Relaxed structures: DyFe2Ge2

Films of DyFe2Ge2 with (100) faces were cut to different thicknesses. Each has the bulk's composition, and bare surfaces. The in-plane lattice was held at the bulk's, and all atoms relaxed.

DyFe2Ge2 (I4/mmm), spin-polarized, relaxed in PBE (VASP):
{"group": "I4/mmm", "cell": {"a": 4.001, "c": 10.14}, "sites": [["Dy", "2a", 0, 0, 0], ["Fe", "4d", 0, 0.5, 0.25], ["Ge", "4e", 0, 0, 0.3709]]}

The (100) surface of DyFe2Ge2 (I4/mmm), 4.0 Å film, spin-polarized, relaxed in PBE (VASP):
10
Lattice="10.139 0 0 0 4.0015 0 0 0 15.0005" pbc="T T F"
Ge 1.357 2.001 6.091
Ge 8.782 2.001 6.091
Fe 2.498 0 6.789
Fe 7.641 0 6.789
Dy 5.07 2.001 6.919
Dy 0 0 8.082
Fe 2.572 2.001 8.211
Fe 7.567 2.001 8.211
Ge 3.712 0 8.909
Ge 6.427 0 8.909
